Relaxed structures: CsRb2NbSe3Te

A uniaxial stress strained CsRb2NbSe3Te along [010]. Positive strain is tensile. Indices refer to the conventional cell of the ordered crystal (Cm). The atoms and the rest of the lattice relaxed, so that the only stress is the imposed one.

CsRb2NbSe3Te (Cm), relaxed in HSE06 (our DFT code):
{"group": "Cm", "cell": {"a": 9.128, "b": 10.864, "c": 7.81, "beta": 122.53}, "sites": [["Cs", "2a", 0.1168, 0, 0.6686], ["Nb", "2a", 0.1122, 0.5, 0.6408], ["Rb", "4b", 0.4649, 0.2536, 0.1346], ["Se", "2a", 0.119, 0.5, 0.9523], ["Se", "4b", 0.2629, 0.3241, 0.6322], ["Te", "2a", 0.2943, 0, 0.3026]]}

CsRb2NbSe3Te (Cm), relaxed in AM05 (VASP):
{"group": "Cm", "cell": {"a": 9.092, "b": 10.792, "c": 7.788, "beta": 122.36}, "sites": [["Cs", "2a", 0.1162, 0, 0.6686], ["Nb", "2a", 0.1119, 0.5, 0.6405], ["Rb", "4b", 0.4648, 0.2535, 0.1343], ["Se", "2a", 0.1184, 0.5, 0.9529], ["Se", "4b", 0.2637, 0.3229, 0.6319], ["Te", "2a", 0.2943, 0, 0.3035]]}

CsRb2NbSe3Te (Cm), relaxed in r2SCAN+SOC (our DFT code):
{"group": "Cm", "cell": {"a": 9.062, "b": 10.842, "c": 7.729, "beta": 122.3}, "sites": [["Cs", "2a", 0.1221, 0, 0.6734], ["Nb", "2a", 0.1132, 0.5, 0.6398], ["Rb", "4b", 0.4596, 0.2558, 0.1343], ["Se", "2a", 0.121, 0.5, 0.957], ["Se", "4b", 0.2652, 0.323, 0.6298], ["Te", "2a", 0.2921, 0, 0.2995]]}

CsRb2NbSe3Te (Cm), relaxed in MS0 (VASP):
{"group": "Cm", "cell": {"a": 9.141, "b": 10.883, "c": 7.809, "beta": 122.52}, "sites": [["Cs", "2a", 0.1179, 0, 0.6696], ["Nb", "2a", 0.1123, 0.5, 0.641], ["Rb", "4b", 0.464, 0.2538, 0.134], ["Se", "2a", 0.1205, 0.5, 0.9547], ["Se", "4b", 0.2627, 0.3238, 0.6314], ["Te", "2a", 0.2939, 0, 0.3019]]}

CsRb2NbSe3Te (Cm), relaxed in HISS (our DFT code):
{"group": "Cm", "cell": {"a": 9.077, "b": 10.786, "c": 7.772, "beta": 122.35}, "sites": [["Cs", "2a", 0.1183, 0, 0.6705], ["Nb", "2a", 0.1123, 0.5, 0.6407], ["Rb", "4b", 0.4647, 0.2537, 0.1341], ["Se", "2a", 0.1182, 0.5, 0.952], ["Se", "4b", 0.2627, 0.3235, 0.6317], ["Te", "2a", 0.2942, 0, 0.3032]]}

CsRb2NbSe3Te (Cm), +1% uniaxial strain along [010], relaxed in HSE06 (our DFT code):
{"group": "Cm", "cell": {"a": 9.095, "b": 10.981, "c": 7.771, "beta": 122.46}, "sites": [["Cs", "2a", 0.1192, 0, 0.6702], ["Nb", "2a", 0.1127, 0.5, 0.6401], ["Rb", "4b", 0.4632, 0.2545, 0.1352], ["Se", "2a", 0.1188, 0.5, 0.9527], ["Se", "4b", 0.2636, 0.3256, 0.6318], ["Te", "2a", 0.2936, 0, 0.301]]}

CsRb2NbSe3Te (Cm), +1% uniaxial strain along [010], relaxed in PBEsol (our DFT code):
{"group": "Cm", "cell": {"a": 8.842, "b": 10.724, "c": 7.476, "beta": 120.66}, "sites": [["Cs", "2a", 0.1305, 0, 0.6864], ["Nb", "2a", 0.1137, 0.5, 0.6358], ["Rb", "4b", 0.4535, 0.2619, 0.1351], ["Se", "2a", 0.1173, 0.5, 0.9592], ["Se", "4b", 0.2684, 0.3215, 0.6235], ["Te", "2a", 0.2924, 0, 0.2992]]}

CsRb2NbSe3Te (Cm), +1% uniaxial strain along [010], relaxed in r2SCAN (our DFT code):
{"group": "Cm", "cell": {"a": 9.034, "b": 10.951, "c": 7.693, "beta": 122.23}, "sites": [["Cs", "2a", 0.1242, 0, 0.6749], ["Nb", "2a", 0.1138, 0.5, 0.6391], ["Rb", "4b", 0.4578, 0.2569, 0.135], ["Se", "2a", 0.1209, 0.5, 0.9572], ["Se", "4b", 0.2659, 0.3243, 0.6293], ["Te", "2a", 0.2917, 0, 0.2982]]}

CsRb2NbSe3Te (Cm), +1% uniaxial strain along [010], relaxed in AM05 (VASP):
{"group": "Cm", "cell": {"a": 9.065, "b": 10.902, "c": 7.753, "beta": 122.3}, "sites": [["Cs", "2a", 0.1182, 0, 0.6701], ["Nb", "2a", 0.1122, 0.5, 0.6399], ["Rb", "4b", 0.4638, 0.2542, 0.1347], ["Se", "2a", 0.1179, 0.5, 0.9531], ["Se", "4b", 0.2642, 0.3243, 0.6316], ["Te", "2a", 0.2936, 0, 0.3021]]}

CsRb2NbSe3Te (Cm), +1% uniaxial strain along [010], relaxed in MS0 (VASP):
{"group": "Cm", "cell": {"a": 9.111, "b": 10.993, "c": 7.777, "beta": 122.48}, "sites": [["Cs", "2a", 0.1196, 0, 0.6706], ["Nb", "2a", 0.1128, 0.5, 0.6405], ["Rb", "4b", 0.4627, 0.2544, 0.1345], ["Se", "2a", 0.1203, 0.5, 0.955], ["Se", "4b", 0.2633, 0.3251, 0.6311], ["Te", "2a", 0.2932, 0, 0.3005]]}

CsRb2NbSe3Te (Cm), +1% uniaxial strain along [010], relaxed in HISS (our DFT code):
{"group": "Cm", "cell": {"a": 9.049, "b": 10.895, "c": 7.736, "beta": 122.3}, "sites": [["Cs", "2a", 0.1202, 0, 0.6719], ["Nb", "2a", 0.1127, 0.5, 0.6402], ["Rb", "4b", 0.4635, 0.2544, 0.1346], ["Se", "2a", 0.1178, 0.5, 0.9522], ["Se", "4b", 0.2633, 0.3249, 0.6313], ["Te", "2a", 0.2936, 0, 0.3018]]}

CsRb2NbSe3Te (Cm), +1% uniaxial strain along [010], relaxed in LDA (SIESTA):
{"group": "Cm", "cell": {"a": 8.605, "b": 10.509, "c": 7.153, "beta": 118.61}, "sites": [["Cs", "2a", 0.1383, 0, 0.6993], ["Nb", "2a", 0.1143, 0.5, 0.6317], ["Rb", "4b", 0.4467, 0.2688, 0.1366], ["Se", "2a", 0.1152, 0.5, 0.9678], ["Se", "4b", 0.2721, 0.318, 0.6146], ["Te", "2a", 0.2924, 0, 0.2967]]}

CsRb2NbSe3Te (Cm), +2% uniaxial strain along [010], relaxed in HSE06 (our DFT code):
{"group": "Cm", "cell": {"a": 9.067, "b": 11.089, "c": 7.734, "beta": 122.4}, "sites": [["Cs", "2a", 0.1215, 0, 0.6721], ["Nb", "2a", 0.1133, 0.5, 0.6394], ["Rb", "4b", 0.4612, 0.2557, 0.1358], ["Se", "2a", 0.1189, 0.5, 0.953], ["Se", "4b", 0.2644, 0.327, 0.6311], ["Te", "2a", 0.293, 0, 0.2997]]}

CsRb2NbSe3Te (Cm), +2% uniaxial strain along [010], relaxed in PBEsol (our DFT code):
{"group": "Cm", "cell": {"a": 8.812, "b": 10.83, "c": 7.424, "beta": 120.47}, "sites": [["Cs", "2a", 0.1329, 0, 0.6884], ["Nb", "2a", 0.1146, 0.5, 0.6347], ["Rb", "4b", 0.451, 0.2636, 0.1364], ["Se", "2a", 0.1173, 0.5, 0.9596], ["Se", "4b", 0.2693, 0.3229, 0.6222], ["Te", "2a", 0.2924, 0, 0.2979]]}

CsRb2NbSe3Te (Cm), +2% uniaxial strain along [010], relaxed in r2SCAN (our DFT code):
{"group": "Cm", "cell": {"a": 9.005, "b": 11.06, "c": 7.652, "beta": 122.13}, "sites": [["Cs", "2a", 0.1266, 0, 0.6767], ["Nb", "2a", 0.1145, 0.5, 0.6382], ["Rb", "4b", 0.4555, 0.2584, 0.1359], ["Se", "2a", 0.121, 0.5, 0.9574], ["Se", "4b", 0.2668, 0.3257, 0.6285], ["Te", "2a", 0.2914, 0, 0.2969]]}

CsRb2NbSe3Te (Cm), +2% uniaxial strain along [010], relaxed in AM05 (VASP):
{"group": "Cm", "cell": {"a": 9.036, "b": 11.01, "c": 7.716, "beta": 122.24}, "sites": [["Cs", "2a", 0.1204, 0, 0.6719], ["Nb", "2a", 0.1128, 0.5, 0.6392], ["Rb", "4b", 0.4621, 0.2552, 0.1353], ["Se", "2a", 0.1177, 0.5, 0.9534], ["Se", "4b", 0.2649, 0.3257, 0.6311], ["Te", "2a", 0.2931, 0, 0.3006]]}

CsRb2NbSe3Te (Cm), +2% uniaxial strain along [010], relaxed in MS0 (VASP):
{"group": "Cm", "cell": {"a": 9.081, "b": 11.102, "c": 7.74, "beta": 122.4}, "sites": [["Cs", "2a", 0.1218, 0, 0.6723], ["Nb", "2a", 0.1135, 0.5, 0.6399], ["Rb", "4b", 0.4608, 0.2555, 0.1351], ["Se", "2a", 0.1202, 0.5, 0.9553], ["Se", "4b", 0.264, 0.3265, 0.6305], ["Te", "2a", 0.2927, 0, 0.2992]]}

CsRb2NbSe3Te (Cm), +2% uniaxial strain along [010], relaxed in HISS (our DFT code):
{"group": "Cm", "cell": {"a": 9.022, "b": 11.002, "c": 7.7, "beta": 122.24}, "sites": [["Cs", "2a", 0.1222, 0, 0.6735], ["Nb", "2a", 0.1132, 0.5, 0.6395], ["Rb", "4b", 0.4618, 0.2555, 0.1352], ["Se", "2a", 0.1178, 0.5, 0.9526], ["Se", "4b", 0.264, 0.3263, 0.6307], ["Te", "2a", 0.293, 0, 0.3004]]}

CsRb2NbSe3Te (Cm), +2% uniaxial strain along [010], relaxed in LDA (SIESTA):
{"group": "Cm", "cell": {"a": 8.577, "b": 10.613, "c": 7.093, "beta": 118.29}, "sites": [["Cs", "2a", 0.1399, 0, 0.7001], ["Nb", "2a", 0.1154, 0.5, 0.6304], ["Rb", "4b", 0.4445, 0.2706, 0.1387], ["Se", "2a", 0.1148, 0.5, 0.9683], ["Se", "4b", 0.2729, 0.3191, 0.613], ["Te", "2a", 0.293, 0, 0.2958]]}

CsRb2NbSe3Te (Cm), +3% uniaxial strain along [010], relaxed in HSE06 (our DFT code):
{"group": "Cm", "cell": {"a": 9.037, "b": 11.198, "c": 7.691, "beta": 122.29}, "sites": [["Cs", "2a", 0.1245, 0, 0.6748], ["Nb", "2a", 0.1143, 0.5, 0.6382], ["Rb", "4b", 0.4581, 0.2577, 0.1367], ["Se", "2a", 0.1192, 0.5, 0.953], ["Se", "4b", 0.2656, 0.3284, 0.63], ["Te", "2a", 0.2927, 0, 0.2984]]}

CsRb2NbSe3Te (Cm), +3% uniaxial strain along [010], relaxed in PBEsol (our DFT code):
{"group": "Cm", "cell": {"a": 8.784, "b": 10.937, "c": 7.367, "beta": 120.23}, "sites": [["Cs", "2a", 0.1356, 0, 0.6907], ["Nb", "2a", 0.1157, 0.5, 0.6332], ["Rb", "4b", 0.4479, 0.2658, 0.138], ["Se", "2a", 0.1174, 0.5, 0.9599], ["Se", "4b", 0.2704, 0.3242, 0.6206], ["Te", "2a", 0.2926, 0, 0.2967]]}

CsRb2NbSe3Te (Cm), +3% uniaxial strain along [010], relaxed in r2SCAN (our DFT code):
{"group": "Cm", "cell": {"a": 8.977, "b": 11.168, "c": 7.607, "beta": 122.01}, "sites": [["Cs", "2a", 0.1292, 0, 0.6788], ["Nb", "2a", 0.1155, 0.5, 0.6371], ["Rb", "4b", 0.4526, 0.2602, 0.137], ["Se", "2a", 0.1212, 0.5, 0.9576], ["Se", "4b", 0.2678, 0.327, 0.6274], ["Te", "2a", 0.2912, 0, 0.2955]]}

CsRb2NbSe3Te (Cm), +3% uniaxial strain along [010], relaxed in AM05 (VASP):
{"group": "Cm", "cell": {"a": 9.007, "b": 11.118, "c": 7.677, "beta": 122.19}, "sites": [["Cs", "2a", 0.1232, 0, 0.6744], ["Nb", "2a", 0.1136, 0.5, 0.6383], ["Rb", "4b", 0.4593, 0.2569, 0.136], ["Se", "2a", 0.1182, 0.5, 0.9538], ["Se", "4b", 0.2659, 0.3271, 0.6302], ["Te", "2a", 0.2924, 0, 0.299]]}

CsRb2NbSe3Te (Cm), +3% uniaxial strain along [010], relaxed in r2SCAN+SOC (our DFT code):
{"group": "Cm", "cell": {"a": 8.975, "b": 11.167, "c": 7.607, "beta": 122.02}, "sites": [["Cs", "2a", 0.1291, 0, 0.6787], ["Nb", "2a", 0.1155, 0.5, 0.6372], ["Rb", "4b", 0.4527, 0.26, 0.1369], ["Se", "2a", 0.1213, 0.5, 0.9578], ["Se", "4b", 0.2678, 0.3269, 0.6275], ["Te", "2a", 0.291, 0, 0.2955]]}

CsRb2NbSe3Te (Cm), +3% uniaxial strain along [010], relaxed in MS0 (VASP):
{"group": "Cm", "cell": {"a": 9.049, "b": 11.211, "c": 7.696, "beta": 122.29}, "sites": [["Cs", "2a", 0.1248, 0, 0.6749], ["Nb", "2a", 0.1143, 0.5, 0.6388], ["Rb", "4b", 0.4579, 0.2574, 0.136], ["Se", "2a", 0.1204, 0.5, 0.9554], ["Se", "4b", 0.2651, 0.3278, 0.6295], ["Te", "2a", 0.2923, 0, 0.2978]]}

CsRb2NbSe3Te (Cm), +3% uniaxial strain along [010], relaxed in HISS (our DFT code):
{"group": "Cm", "cell": {"a": 8.994, "b": 11.11, "c": 7.659, "beta": 122.16}, "sites": [["Cs", "2a", 0.125, 0, 0.676], ["Nb", "2a", 0.114, 0.5, 0.6385], ["Rb", "4b", 0.4591, 0.2572, 0.136], ["Se", "2a", 0.1182, 0.5, 0.9529], ["Se", "4b", 0.265, 0.3277, 0.6298], ["Te", "2a", 0.2926, 0, 0.2989]]}

CsRb2NbSe3Te (Cm), +3% uniaxial strain along [010], relaxed in LDA (SIESTA):
{"group": "Cm", "cell": {"a": 8.541, "b": 10.717, "c": 7.003, "beta": 117.61}, "sites": [["Cs", "2a", 0.1433, 0, 0.7036], ["Nb", "2a", 0.117, 0.5, 0.6279], ["Rb", "4b", 0.4401, 0.2743, 0.1419], ["Se", "2a", 0.1142, 0.5, 0.9685], ["Se", "4b", 0.2743, 0.3202, 0.6095], ["Te", "2a", 0.2946, 0, 0.2953]]}

CsRb2NbSe3Te (Cm), +3% uniaxial strain along [010], other dimensions held, relaxed in HSE06 (our DFT code):
{"group": "Cm", "cell": {"a": 9.125, "b": 11.198, "c": 7.804, "beta": 122.49}, "sites": [["Cs", "2a", 0.1191, 0, 0.6696], ["Nb", "2a", 0.1127, 0.5, 0.64], ["Rb", "4b", 0.4647, 0.254, 0.1358], ["Se", "2a", 0.1168, 0.5, 0.95], ["Se", "4b", 0.263, 0.3284, 0.6327], ["Te", "2a", 0.2941, 0, 0.3012]]}

CsRb2NbSe3Te (Cm), +3% uniaxial strain along [010], other dimensions held, relaxed in PBEsol (our DFT code):
{"group": "Cm", "cell": {"a": 8.872, "b": 10.937, "c": 7.525, "beta": 120.84}, "sites": [["Cs", "2a", 0.1302, 0, 0.6847], ["Nb", "2a", 0.1139, 0.5, 0.6358], ["Rb", "4b", 0.4544, 0.2612, 0.1359], ["Se", "2a", 0.1164, 0.5, 0.9565], ["Se", "4b", 0.2679, 0.3242, 0.625], ["Te", "2a", 0.2928, 0, 0.299]]}

CsRb2NbSe3Te (Cm), +3% uniaxial strain along [010], other dimensions held, relaxed in r2SCAN (our DFT code):
{"group": "Cm", "cell": {"a": 9.063, "b": 11.168, "c": 7.728, "beta": 122.27}, "sites": [["Cs", "2a", 0.1247, 0, 0.6748], ["Nb", "2a", 0.114, 0.5, 0.6387], ["Rb", "4b", 0.4583, 0.257, 0.1358], ["Se", "2a", 0.1195, 0.5, 0.9543], ["Se", "4b", 0.2654, 0.327, 0.63], ["Te", "2a", 0.2923, 0, 0.2984]]}

CsRb2NbSe3Te (Cm), +3% uniaxial strain along [010], other dimensions held, relaxed in AM05 (VASP):
{"group": "Cm", "cell": {"a": 9.091, "b": 11.118, "c": 7.786, "beta": 122.35}, "sites": [["Cs", "2a", 0.1168, 0, 0.6683], ["Nb", "2a", 0.1118, 0.5, 0.64], ["Rb", "4b", 0.4669, 0.2526, 0.1354], ["Se", "2a", 0.1151, 0.5, 0.9505], ["Se", "4b", 0.2633, 0.3271, 0.6331], ["Te", "2a", 0.2939, 0, 0.3021]]}

CsRb2NbSe3Te (Cm), +3% uniaxial strain along [010], other dimensions held, relaxed in MS0 (VASP):
{"group": "Cm", "cell": {"a": 9.141, "b": 11.211, "c": 7.808, "beta": 122.51}, "sites": [["Cs", "2a", 0.1194, 0, 0.6699], ["Nb", "2a", 0.1126, 0.5, 0.6404], ["Rb", "4b", 0.4646, 0.2537, 0.1352], ["Se", "2a", 0.118, 0.5, 0.9523], ["Se", "4b", 0.2625, 0.3278, 0.6322], ["Te", "2a", 0.2937, 0, 0.3005]]}

CsRb2NbSe3Te (Cm), +3% uniaxial strain along [010], other dimensions held, relaxed in HISS (our DFT code):
{"group": "Cm", "cell": {"a": 9.076, "b": 11.11, "c": 7.769, "beta": 122.34}, "sites": [["Cs", "2a", 0.1197, 0, 0.6709], ["Nb", "2a", 0.1125, 0.5, 0.6401], ["Rb", "4b", 0.4655, 0.2536, 0.1353], ["Se", "2a", 0.1155, 0.5, 0.9496], ["Se", "4b", 0.2626, 0.3277, 0.6324], ["Te", "2a", 0.294, 0, 0.3019]]}

CsRb2NbSe3Te (Cm), +3% uniaxial strain along [010], other dimensions held, relaxed in LDA (SIESTA):
{"group": "Cm", "cell": {"a": 8.632, "b": 10.717, "c": 7.204, "beta": 118.85}, "sites": [["Cs", "2a", 0.1383, 0, 0.6972], ["Nb", "2a", 0.1149, 0.5, 0.6316], ["Rb", "4b", 0.4465, 0.2682, 0.1376], ["Se", "2a", 0.1159, 0.5, 0.9656], ["Se", "4b", 0.2715, 0.3205, 0.6159], ["Te", "2a", 0.2928, 0, 0.2964]]}
